Relaxed structures: Ni2GeSi

Films of Ni2GeSi with (010) faces were cut to different thicknesses. Each has the bulk's composition, and bare surfaces. Indices refer to the conventional cell of the ordered crystal (Pmc21). The in-plane lattice was held at the bulk's, and all atoms relaxed.

Ni2GeSi (Pmc21), relaxed in r2SCAN (VASP):
{"group": "Pmc2_1", "cell": {"a": 3.377, "b": 5.707, "c": 5.229}, "sites": [["Ge", "2a", 0, 0.3329, 0.1832], ["Ni", "2a", 0, 0.057, 0.508], ["Ni", "2b", 0.5, 0.4369, 0.4962], ["Si", "2b", 0.5, 0.165, 0.8126]]}

The (010) surface of Ni2GeSi (Pmc21), 5.6 Å film, relaxed in r2SCAN (VASP):
8
Lattice="5.2294 0 0 0 3.3777 0 0 0 17.8999" pbc="T T F"
Ni 5.121 1.689 6.82
Ge 3.534 0 6.973
Si 1.714 1.689 8.069
Ni 0.09 0 8.639
Ni 2.705 0 9.261
Si 4.329 1.689 9.831
Ge 0.919 0 10.927
Ni 2.506 1.689 11.08

The (010) surface of Ni2GeSi (Pmc21), 11.3 Å film, relaxed in r2SCAN (VASP):
16
Lattice="5.2294 0 0 0 3.3777 0 0 0 23.54" pbc="T T F"
Ni 5.09 1.689 6.764
Ge 3.491 0 6.931
Si 1.683 1.689 8.004
Ni 0.043 0 8.601
Ni 2.698 0 9.243
Si 4.282 1.689 9.846
Ge 0.997 0 10.806
Ni 2.634 1.689 11.424
Ni 0.02 1.689 12.116
Ge 3.612 0 12.734
Si 1.667 1.689 13.694
Ni 0.083 0 14.297
Ni 2.658 0 14.939
Si 4.297 1.689 15.536
Ge 0.877 0 16.609
Ni 2.475 1.689 16.776

The (010) surface of Ni2GeSi (Pmc21), 16.9 Å film, relaxed in r2SCAN (VASP):
24
Lattice="5.2294 0 0 0 3.3777 0 0 0 29.18" pbc="T T F"
Ni 5.073 1.689 6.749
Ge 3.473 0 6.916
Si 1.668 1.689 7.987
Ni 0.028 0 8.579
Ni 2.682 0 9.224
Si 4.269 1.689 9.822
Ge 0.981 0 10.787
Ni 2.622 1.689 11.392
Ni 0.008 1.689 12.1
Ge 3.602 0 12.697
Si 1.666 1.689 13.652
Ni 0.075 0 14.26
Ni 2.689 0 14.92
Si 4.281 1.689 15.528
Ge 0.987 0 16.483
Ni 2.623 1.689 17.08
Ni 0.007 1.689 17.788
Ge 3.596 0 18.393
Si 1.655 1.689 19.358
Ni 0.067 0 19.956
Ni 2.643 0 20.601
Si 4.283 1.689 21.193
Ge 0.858 0 22.264
Ni 2.458 1.689 22.431
